Relaxed structures: BaAu3Ge

The outermost plane of Au on both faces of a (100) film of BaAu3Ge was replaced by Cu, Zn or Ag. The film has 25 atoms in its cell. They relaxed, at the in-plane lattice that an earlier step gave it.

A (100) film of BaAu3Ge, about 12 Å thick (on the ordered crystal's own axes), relaxed in PBEsol:
25
Lattice="10.0667 0 0 0 4.7474 0 0 0 22.4954" pbc="T T F"
Ge 1.598 2.374 6.366
Au 2.383 0 6.461
Au 7.654 0 6.641
Ba 5.067 2.374 6.567
Au 9.176 2.374 6.644
Au 3.908 0 8.819
Ge 6.401 0 8.856
Ba 10.05 0 8.869
Au 2.384 2.374 8.858
Au 7.371 2.374 8.922
Au 2.465 0 11.248
Au 7.465 0 11.248
Ge 1.418 2.374 11.248
Ba 4.97 2.374 11.248
Au 8.967 2.374 11.248
Ge 6.401 0 13.64
Ba 10.05 0 13.627
Au 2.384 2.374 13.637
Au 7.371 2.374 13.574
Au 3.908 0 13.677
Au 7.654 0 15.854
Ba 5.067 2.374 15.928
Au 9.176 2.374 15.851
Au 2.383 0 16.035
Ge 1.598 2.374 16.13

A (100) film of BaAu3Ge, about 12 Å thick (on the ordered crystal's own axes), relaxed in r2SCAN:
25
Lattice="10.0667 0 0 0 4.7474 0 0 0 22.4954" pbc="T T F"
Au 2.387 0 6.24
Ge 1.671 2.374 6.328
Au 7.648 0 6.382
Ba 5.105 2.374 6.419
Au 9.216 2.374 6.424
Ge 6.429 0 8.662
Ba 10.013 0 8.748
Au 3.91 0 8.754
Au 2.32 2.374 8.826
Au 7.274 2.374 9.042
Au 2.456 0 11.248
Au 7.479 0 11.248
Ge 1.447 2.374 11.248
Ba 4.915 2.374 11.248
Au 9.028 2.374 11.248
Au 7.274 2.374 13.453
Au 3.91 0 13.741
Ba 10.013 0 13.747
Au 2.32 2.374 13.669
Ge 6.429 0 13.833
Au 7.648 0 16.113
Ba 5.105 2.374 16.077
Au 9.216 2.374 16.072
Ge 1.671 2.374 16.167
Au 2.387 0 16.255

A (100) film of BaAu3Ge, about 12 Å thick (on the ordered crystal's own axes), with Cu for the outermost Au, relaxed in PBEsol:
25
Lattice="10.0667 0 0 0 4.7474 0 0 0 22.7617" pbc="T T F"
Ge 1.581 2.374 6.501
Ba 4.84 2.374 6.743
Cu 2.193 0 6.855
Cu 9.341 2.374 6.86
Cu 7.956 0 7.193
Au 7.438 2.374 8.452
Au 3.864 0 8.864
Ge 6.394 0 9.017
Au 2.335 2.374 8.962
Ba 0 0 9.231
Au 2.566 0 11.381
Au 7.339 0 11.381
Ge 1.453 2.374 11.381
Ba 5.07 2.374 11.381
Au 8.826 2.374 11.381
Ba 0 0 13.531
Ge 6.394 0 13.744
Au 2.335 2.374 13.799
Au 3.864 0 13.898
Au 7.438 2.374 14.31
Cu 7.956 0 15.569
Cu 2.193 0 15.907
Cu 9.341 2.374 15.902
Ba 4.84 2.374 16.019
Ge 1.581 2.374 16.26

A (100) film of BaAu3Ge, about 12 Å thick (on the ordered crystal's own axes), with Cu for the outermost Au, relaxed in r2SCAN:
25
Lattice="10.0667 0 0 0 4.7474 0 0 0 22.7617" pbc="T T F"
Ge 1.567 2.374 6.431
Ba 4.821 2.374 6.564
Cu 9.318 2.374 6.679
Cu 2.193 0 6.768
Cu 7.906 0 7.06
Au 7.398 2.374 8.249
Au 3.895 0 8.783
Au 2.318 2.374 8.901
Ge 6.422 0 8.972
Ba 10.042 0 9.169
Au 2.589 0 11.381
Au 7.357 0 11.381
Ge 1.538 2.374 11.381
Ba 5.123 2.374 11.381
Au 8.904 2.374 11.381
Ba 10.042 0 13.593
Ge 6.422 0 13.789
Au 2.318 2.374 13.861
Au 3.895 0 13.979
Au 7.398 2.374 14.513
Cu 7.906 0 15.702
Cu 2.193 0 15.994
Cu 9.318 2.374 16.083
Ba 4.821 2.374 16.198
Ge 1.567 2.374 16.331

A (100) film of BaAu3Ge, about 12 Å thick (on the ordered crystal's own axes), with Zn for the outermost Au, relaxed in PBEsol:
25
Lattice="10.0667 0 0 0 4.7474 0 0 0 22.7617" pbc="T T F"
Ge 1.554 2.374 6.506
Zn 2.363 0 6.659
Zn 9.106 2.374 6.666
Zn 7.878 0 6.769
Ba 5.01 2.374 6.777
Au 7.535 2.374 8.755
Au 3.85 0 8.877
Ge 6.413 0 9.01
Au 2.32 2.374 8.965
Ba 10.052 0 9.193
Au 2.483 0 11.381
Au 7.305 0 11.381
Ge 1.438 2.374 11.381
Ba 5.005 2.374 11.381
Au 8.877 2.374 11.381
Ba 10.052 0 13.569
Ge 6.413 0 13.751
Au 2.32 2.374 13.796
Au 3.85 0 13.885
Au 7.535 2.374 14.007
Zn 7.878 0 15.993
Ba 5.01 2.374 15.985
Zn 2.363 0 16.103
Zn 9.106 2.374 16.096
Ge 1.554 2.374 16.256

A (100) film of BaAu3Ge, about 12 Å thick (on the ordered crystal's own axes), with Zn for the outermost Au, relaxed in r2SCAN:
25
Lattice="10.0667 0 0 0 4.7474 0 0 0 22.7617" pbc="T T F"
Ge 1.535 2.374 6.402
Zn 9.095 2.374 6.497
Zn 2.336 0 6.568
Ba 5.005 2.374 6.611
Zn 7.859 0 6.657
Au 7.522 2.374 8.575
Au 3.876 0 8.788
Au 2.281 2.374 8.89
Ge 6.456 0 8.969
Ba 10.048 0 9.166
Au 2.512 0 11.381
Au 7.282 0 11.381
Ge 1.512 2.374 11.381
Ba 5.035 2.374 11.381
Au 8.904 2.374 11.381
Ba 10.048 0 13.596
Ge 6.456 0 13.793
Au 2.281 2.374 13.872
Au 3.876 0 13.974
Au 7.522 2.374 14.187
Zn 7.859 0 16.105
Zn 2.336 0 16.194
Ba 5.005 2.374 16.151
Zn 9.095 2.374 16.264
Ge 1.535 2.374 16.359

A (100) film of BaAu3Ge, about 12 Å thick (on the ordered crystal's own axes), with Ag for the outermost Au, relaxed in PBEsol:
25
Lattice="10.0667 0 0 0 4.7474 0 0 0 22.7617" pbc="T T F"
Ge 1.646 2.374 6.443
Ag 2.351 0 6.624
Ba 4.982 2.374 6.747
Ag 9.209 2.374 6.654
Ag 7.751 0 6.852
Au 7.423 2.374 8.78
Au 2.343 2.374 8.943
Au 3.886 0 8.953
Ge 6.388 0 9.055
Ba 10.06 0 9.131
Au 2.489 0 11.381
Au 7.403 0 11.381
Ge 1.418 2.374 11.381
Ba 5.01 2.374 11.381
Au 8.871 2.374 11.381
Ba 10.06 0 13.631
Ge 6.388 0 13.707
Au 3.886 0 13.809
Au 2.343 2.374 13.819
Au 7.423 2.374 13.982
Ag 7.751 0 15.91
Ba 4.982 2.374 16.014
Ag 2.351 0 16.137
Ag 9.209 2.374 16.108
Ge 1.646 2.374 16.319

A (100) film of BaAu3Ge, about 12 Å thick (on the ordered crystal's own axes), with Ag for the outermost Au, relaxed in r2SCAN:
25
Lattice="10.0667 0 0 0 4.7474 0 0 0 22.7617" pbc="T T F"
Ge 1.653 2.374 6.416
Ag 2.363 0 6.509
Ag 9.192 2.374 6.476
Ba 4.984 2.374 6.558
Ag 7.723 0 6.661
Au 7.385 2.374 8.631
Au 3.927 0 8.895
Au 2.324 2.374 8.916
Ge 6.436 0 8.981
Ba 10.032 0 9.064
Au 2.501 0 11.381
Au 7.362 0 11.381
Ge 1.449 2.374 11.381
Ba 5.037 2.374 11.381
Au 8.883 2.374 11.381
Ba 10.032 0 13.697
Ge 6.436 0 13.781
Au 2.324 2.374 13.846
Au 3.927 0 13.866
Au 7.385 2.374 14.131
Ag 7.723 0 16.101
Ba 4.984 2.374 16.203
Ag 2.363 0 16.253
Ge 1.653 2.374 16.346
Ag 9.192 2.374 16.286
